Relaxed structures from a DFT study of GaN (P63mc) with Se on 1.39% of the N sites (6.1×10²⁰ cm⁻³); periodic array of neutral dopants, at the undoped r2SCAN lattice

They can include metastable forms, forms that only their symmetry keeps from distorting, and reference structures, such as a clean host or a free molecule. Many lattices were held, and may come from another functional.

A doped cell (72 Ga, 71 N and 1 Se atoms), relaxed in r2SCAN on the undoped crystal's lattice:
144
Lattice="0 11.0292 0 -9.5516 5.5146 0 0 0 15.5533" pbc="T T T"
Se 0 1.838 1.916
N -1.622 4.659 1.949
N -6.297 7.347 1.949
N -3.184 7.353 1.934
N -1.632 10.052 1.949
N -7.93 10.174 1.949
N -6.368 12.867 1.934
N -3.254 12.862 1.949
N -7.919 15.567 1.949
N -4.761 4.587 1.952
N 0 7.37 1.952
N -4.791 10.101 1.952
Ga -3.175 3.672 2.604
Ga -4.72 6.417 2.597
Ga -1.605 6.49 2.597
Ga -6.376 9.186 2.604
Ga -3.226 9.152 2.597
Ga 0 9.201 2.604
Ga -4.831 11.931 2.597
Ga -7.947 12.005 2.597
Ga -6.325 14.666 2.597
Ga 0 4.012 2.72
Ga -7.669 6.266 2.72
Ga -1.883 11.781 2.72
N -3.178 3.673 4.555
N 0 3.717 4.611
N -7.924 6.413 4.611
N -4.768 6.431 4.55
N -1.593 6.442 4.55
N -6.374 9.188 4.555
N -3.19 9.186 4.55
N 0 9.198 4.555
N -4.783 11.946 4.55
N -1.627 11.928 4.611
N -7.958 11.956 4.55
N -6.362 14.701 4.55
Ga 0 1.838 5.176
Ga -4.774 4.595 5.194
Ga -1.614 4.615 5.228
Ga -6.34 7.362 5.228
Ga -3.184 7.353 5.204
Ga 0 7.355 5.194
Ga -7.938 10.13 5.228
Ga -4.777 10.109 5.194
Ga -1.598 10.082 5.228
Ga -6.368 12.867 5.204
Ga -3.212 12.877 5.228
Ga -7.954 15.596 5.228
N 0 1.838 7.129
N -4.777 4.596 7.141
N -3.184 7.353 7.148
N 0 7.351 7.141
N -4.775 10.111 7.141
N -6.368 12.867 7.148
N -1.598 4.601 7.164
N -6.36 7.356 7.164
N -7.953 10.115 7.164
N -1.593 10.102 7.164
N -3.191 12.87 7.164
N -7.958 15.617 7.164
Ga -1.591 0.92 7.78
Ga -6.36 3.673 7.789
Ga -3.191 3.681 7.791
Ga 0 3.676 7.78
Ga -7.96 6.434 7.78
Ga -4.769 6.429 7.789
Ga -1.591 6.442 7.789
Ga -6.36 9.195 7.791
Ga -3.191 9.188 7.789
Ga 0 9.183 7.791
Ga -4.782 11.944 7.789
Ga -7.961 11.956 7.789
N -1.593 0.919 9.733
N -6.362 3.674 9.733
N -3.189 3.679 9.733
N 0 3.677 9.733
N -7.959 6.433 9.733
N -4.77 6.43 9.733
N -1.591 6.44 9.733
N -6.363 9.194 9.733
N -3.19 9.188 9.733
N 0 9.185 9.733
N -4.781 11.944 9.733
N -7.96 11.955 9.733
Ga 0 1.838 10.363
Ga -4.777 4.596 10.374
Ga -1.599 4.602 10.354
Ga -6.359 7.356 10.354
Ga -3.184 7.353 10.371
Ga 0 7.352 10.374
Ga -7.953 10.116 10.354
Ga -4.775 10.111 10.374
Ga -1.594 10.101 10.354
Ga -6.368 12.867 10.371
Ga -3.193 12.871 10.354
Ga -7.958 15.616 10.354
N 0 1.838 12.332
N -4.775 4.595 12.324
N -1.607 4.608 12.301
N -6.349 7.36 12.301
N -3.184 7.353 12.32
N 0 7.354 12.324
N -7.944 10.123 12.301
N -4.777 10.109 12.324
N -1.595 10.091 12.301
N -6.368 12.867 12.32
N -3.202 12.874 12.301
N -7.956 15.605 12.301
Ga 0 3.721 12.887
Ga -7.921 6.411 12.887
Ga -1.631 11.926 12.887
Ga -3.183 3.676 12.953
Ga -4.769 6.431 12.953
Ga -1.593 6.441 12.953
Ga -6.369 9.191 12.953
Ga -3.189 9.187 12.953
Ga 0 9.192 12.953
Ga -4.782 11.946 12.953
Ga -7.959 11.955 12.953
Ga -6.362 14.701 12.953
N 0 3.726 14.837
N -7.916 6.409 14.837
N -1.635 11.923 14.837
N -6.359 3.675 14.907
N -3.173 3.67 14.914
N -4.77 6.427 14.907
N -1.589 6.442 14.907
N -6.378 9.185 14.914
N -3.192 9.189 14.907
N 0 9.203 14.914
N -4.781 11.942 14.907
N -7.963 11.956 14.907
Ga 0 1.838 15.133
Ga -7.949 4.591 15.539
Ga -4.768 4.591 15.547
Ga -1.591 4.607 15.539
Ga -6.358 7.346 15.539
Ga -3.184 7.353 15.535
Ga 0 7.362 15.547
Ga -7.961 10.122 15.539
Ga -4.784 10.106 15.547
Ga -1.603 10.105 15.539
Ga -6.368 12.867 15.535
Ga -3.193 12.861 15.539
